Crystal record: Mg2Sc2Cu4B (I4/mmm)

This crystal was built from Mg2Sc2Ir4B (I4/mmm) by replacing Ir by Cu.

We optimised the atoms and lattice with plane-wave r2SCAN in our DFT code, keeping the symmetry. For comparison we relaxed it with the hybrid HSE06 (our DFT code), PBEsol (our DFT code) and the machine-learned potential PET-OMat-S.

Computing times, on virtual CPUs of a shared AMD EPYC server
Method | k-points | One run
r2SCAN (our DFT code) | 7×7×7 | 28 s on 1 CPU
r2SCAN (VASP) | 7×7×7 | not given
PBEsol (our DFT code) | 7×7×7 | 28 s on 1 CPU
MGGAC (VASP) | 7×7×7 | not given
r2SCAN+SOC (our DFT code) | 7×7×7 | 59 s on 2 CPUs
HSE06 (our DFT code) | 7×7×7 | 42 s on 8 CPUs
PET-OMat-S | n/a | under 1 s on 1 CPU
One run is the wall time to compute the 9-atom cell from scratch, at fixed geometry with those k-points, plus any analysis of its bands, orbitals and charges, which differs between methods.

A machine-learned potential finds that this structure, once disturbed, distorts and gains at least 46 meV per atom. HSE06 tends to make a metal's bands too wide and its moments too large, so a GGA is often nearer to measurement. The density of states is a broadened average over interpolated bands, and can be 20% or more from the value at the Fermi level itself.

The crystal is tetragonal (I4/mmm). Its primitive cell in POSCAR format:
Mg2Sc2Cu4B
1.0
-3.0755 3.0755 3.629
3.0755 -3.0755 3.629
3.0755 3.0755 -3.629
B Mg Sc Cu
1 2 2 4
Direct
0 0 0
0.3136 0.3136 0
0.6864 0.6864 0
0.75 0.25 0.5
0.25 0.75 0.5
0.2268 0.2268 0.4535
0.7732 0.7732 0.5465
0.2268 0.7732 0
0.7732 0.2268 0

At 0 K, PBEsol finds a vibration that is very soft or unstable.

Formation energy (eV/atom): r2SCAN gives −0.039, HSE06 gives −0.009, PBEsol gives −0.027, PET-OMat-S gives −0.025
Volume per atom (Å³): r2SCAN gives 15.26, HSE06 gives 15.57, PBEsol gives 14.98, PET-OMat-S gives 15.49
Density of states at E_F (states/eV per atom): r2SCAN gives 0.50, HSE06 gives 0.41, PBEsol gives 0.55
Highest phonon at Γ (cm⁻¹): PBEsol gives 603, PET-OMat-S gives 554

It has no band gap in r2SCAN. It has none in HSE06 either.